Fe4Ni5Pt (Amm2)

Fe4Ni5Pt was built from Co2Pt3 (I4/mmm) by replacing 83.3% of the Pt by Ni in an ordered pattern, then replacing Co by Fe.

How was it computed?
The DFT code relaxed the cell in PBEsol, with the DFT code's soft PAW datasets, plane waves to 420 eV, Gaussian smearing of 0.1 eV. That geometry also served for the hybrid HSE06. A copy was also relaxed with the machine-learned potential PET-OMat-S.

Computing times, on virtual CPUs of a shared AMD EPYC server
Method | k-points | One run
PBEsol | 9×9×9 | 1.7 min on 6 CPUs
r2SCAN | 9×9×9 | 2 min on 4 CPUs
HSE06 | 9×9×9 | 9.8 min on 16 CPUs
PET-OMat-S | n/a | under 1 s on 1 CPU
One run is the wall time to compute the 10-atom cell from scratch, at fixed geometry with those k-points, plus any analysis of its bands, orbitals and charges, which differs between methods.

HSE06 tends to make a metal's bands too wide and its moments too large, so a GGA is often nearer to measurement. Bulk Fe4Ni5Pt was computed with parallel spins. At its relaxed geometry under PBEsol, the lower of two antiparallel starts ends within 15 meV per magnetic atom, so the true order is left open.

Where are the atoms?
data_Fe4Ni5Pt
_symmetry_space_group_name_H-M 'Amm2'
_symmetry_Int_Tables_number 38
_cell_length_a 3.553
_cell_length_b 3.552
_cell_length_c 17.805
_cell_angle_alpha 90
_cell_angle_beta 90
_cell_angle_gamma 90
loop_
_atom_site_label
_atom_site_fract_x
_atom_site_fract_y
_atom_site_fract_z
Fe1 0 0 0.5956
Fe2 0.5 0 0.0955
Fe3 0.5 0 0.901
Fe4 0 0 0.4015
Ni1 0 0 0.9983
Ni2 0.5 0 0.4986
Ni3 0 0 0.8046
Ni4 0.5 0 0.3047
Ni5 0.5 0 0.6996
Pt1 0 0 0.2005

What does the calculation predict?
Property | Method and value
Formation energy (eV/atom) | PBEsol gives −0.079, PET-OMat-S gives −0.092
Spin moment per atom (μB) | PBEsol gives 1.38, HSE06 gives 1.63
Volume per atom (Å³) | PBEsol gives 11.24, PET-OMat-S gives 11.67
Bulk modulus (GPa) | PET-OMat-S gives 175

It has no band gap in PBEsol, and the states at the Fermi level are mainly Ni d and Fe d. It has none in HSE06 either.

What is known of its stability?
At 0 K, PET-OMat-S finds no imaginary vibration in a supercell of 40 atoms.